RhCu (Amm2)

The starting structure is a calculated one from the Alexandria database (agm004445524).

How was it computed?
The geometry is from r2SCAN (500 eV cutoff) under symmetry constraints. Values from the hybrid HSE06 follow a separate relaxation.

Computing times, on virtual CPUs of a shared Intel Xeon server
Method | k-points | One run
r2SCAN | 9×10×10 | 2.8 min on 1 CPU
r2SCAN+rVV10 | 9×10×10 | 2.5 min on 2 CPUs
HSE06 | 7×8×8 | 1.9 min on 6 CPUs
PBEsol+DMFT (w2dynamics) | 10×10×10 | not given
One run is the wall time to compute the 6-atom cell from scratch, at fixed geometry with those k-points, plus any analysis of its bands, orbitals and charges, which differs between methods. DMFT's k-points and times are for primitive cells, which can have fewer atoms, and one run covers its bands and all the iterations of its loop.

The plasma energy is the unscreened one, from the bands' slopes on the Fermi surface, which was sampled on a fine grid of its own, and not on the k-mesh. It is not the plasmon's energy, which is shifted by transitions between bands. Among metals that have been measured, Drude fits to optical data mostly come within 10% of such values for simple and noble metals. They are up to about 40% lower for transition metals and their compounds, and lower still for strongly correlated ones. The mean over directions is a root mean square. The resistivity is only the part that phonons cause in a perfect, ordered crystal, by the Boltzmann equation with harmonic phonons and no thermal expansion. In tests, half of 74 compounds measured 1.1 to 2 times r2SCAN's value, or 1.2 to 2.1 times PBEsol's, in part from their defects. A quarter measured more, carbides often several times as much, and a few about a third less than was computed. The mean over directions is the inverse of the mean conductivity, and is near a polycrystal's value. HSE06 tends to make a metal's bands too wide and its moments too large, so a GGA is often nearer to measurement.

What does the calculation predict?
Property | r2SCAN | HSE06
Formation energy (eV/atom) | 0.087 | 0.091
Volume per atom (Å³) | 12.80 | 12.89
Resistivity from phonons at 300 K (mean over directions), in μΩ cm | 34.2 | n/a
Drude plasma energy (mean over directions), in eV | 3.41 | n/a

It has no band gap in r2SCAN, and the states at the Fermi level are mainly Rh d. It has none in HSE06 either. Dynamical mean-field theory (PBEsol+DMFT in w2dynamics; U = 4.5 eV and J = 0.67 eV on Rh d) describes the paramagnet at 600 K. Such results depend on U and J. The paramagnet is a Fermi liquid. It has a mass enhancement of 1.2 and no large unscreened d moment.

What is known of its stability?
At 0 K, r2SCAN finds no imaginary vibration in a supercell of 162 atoms. In r2SCAN it is unstable against its elements.

Where are the atoms?
Orthorhombic, Amm2 (No. 38), with a = 4.340 Å, b = 7.844 Å, c = 4.511 Å
Cu 2b (1/2, 0, 0.653), 4d (0, 0.335, 0.001)
Rh 2a (0, 0, 0.999), 4e (1/2, 0.167, 0.154)